Relaxed structures: MgZn4O5

One point defect at a time was put into MgZn4O5: O vacancy (site 1 of 5); O vacancy (site 2 of 5); O vacancy (site 4 of 5). The perfect cell has 30 atoms. Its lattice was held, and the atoms relaxed.

A neutral O vacancy (site 1 of 5) in MgZn4O5 (R3m), 30-atom cell, relaxed in PBE:
29
Lattice="4.9003 2.8292 0 4.9003 -2.8292 0 -1.6334 -0.9431 -13.2972" pbc="T T T"
Zn 5.04 -1.023 -13.271
Zn 1.634 -0.782 -13.271
Zn 3.123 1.803 -13.27
O 3.266 -1.887 -12.652
O 4.899 0.943 -12.652
Mg 3.267 -1.886 -10.659
Mg 4.9 0.943 -10.659
Mg 1.633 0.943 -10.582
O 0.001 0 -10.014
O 3.266 0.001 -10.015
O 6.534 -0.001 -10.015
Zn -0.005 -0.003 -7.998
Zn 3.271 -0.001 -7.998
Zn 6.535 0.004 -7.998
O 1.634 -0.941 -7.331
O 4.902 -0.944 -7.331
O 3.265 1.885 -7.326
Zn 1.634 -0.942 -5.315
Zn 4.901 -0.943 -5.315
Zn 3.267 1.886 -5.308
O 3.267 -1.884 -4.651
O 4.902 0.942 -4.651
O 1.632 0.942 -4.65
Zn 3.267 -1.876 -2.636
Zn 1.625 0.938 -2.634
Zn 4.909 0.938 -2.636
O -0.009 -0.005 -1.978
O 3.267 0.01 -1.978
O 6.543 -0.005 -1.978

A neutral O vacancy (site 2 of 5) in MgZn4O5 (R3m), 30-atom cell, relaxed in PBE:
29
Lattice="4.9003 2.8292 0 4.9003 -2.8292 0 -1.6334 -0.9431 -13.2972" pbc="T T T"
Zn 1.639 -0.946 -13.275
Zn 4.9 -0.937 -13.275
Zn 3.262 1.883 -13.28
O 3.278 -1.894 -12.563
O 1.623 0.937 -12.563
O 4.899 0.957 -12.563
Mg 3.244 -1.873 -10.576
Mg 4.9 0.917 -10.576
Mg 1.656 0.956 -10.576
O 3.267 0 -9.985
O 6.533 0 -9.985
Zn 0 0 -8.272
Zn 3.267 0 -7.955
Zn 6.534 0 -7.955
O 4.901 -0.98 -7.351
O 1.601 -0.924 -7.351
O 3.299 1.905 -7.351
Zn 4.901 -0.963 -5.352
Zn 1.616 -0.933 -5.352
Zn 3.283 1.896 -5.352
O 3.257 -1.88 -4.66
O 1.643 0.949 -4.657
O 4.9 0.932 -4.66
Zn 3.264 -1.885 -2.665
Zn 1.636 0.944 -2.661
Zn 4.9 0.94 -2.665
O -0.001 -0.001 -1.974
O 3.268 -0.001 -1.968
O 6.534 0.002 -1.968

A neutral O vacancy (site 4 of 5) in MgZn4O5 (R3m), 30-atom cell, relaxed in PBE:
29
Lattice="4.9003 2.8292 0 4.9003 -2.8292 0 -1.6334 -0.9431 -13.2972" pbc="T T T"
O 3.276 -1.881 -12.615
O 1.633 0.932 -12.622
O 4.891 0.948 -12.622
Mg 3.269 -1.885 -10.602
Mg 1.633 0.941 -10.612
Mg 4.898 0.944 -10.612
O 0.003 -0.002 -9.963
O 3.267 0.004 -9.963
O 6.53 -0.002 -9.969
Zn 0.013 -0.008 -7.953
Zn 3.267 0.015 -7.953
Zn 6.521 -0.007 -7.957
O 1.651 -0.954 -7.259
O 4.884 -0.952 -7.259
O 8.167 -0.923 -7.259
Zn 1.756 -1.014 -5.25
Zn 4.779 -1.013 -5.251
Zn 8.167 -0.802 -5.25
O 1.633 0.943 -4.683
O 4.9 0.943 -4.683
Zn 3.266 -1.886 -2.907
Zn 1.634 0.943 -2.671
Zn 4.9 0.943 -2.671
O 4.864 -2.808 -2.046
O 3.267 -0.042 -2.046
O 6.569 0.02 -2.046
Zn 4.885 -2.819 -0.034
Zn 3.268 -0.018 -0.034
Zn 6.548 0.008 -0.034
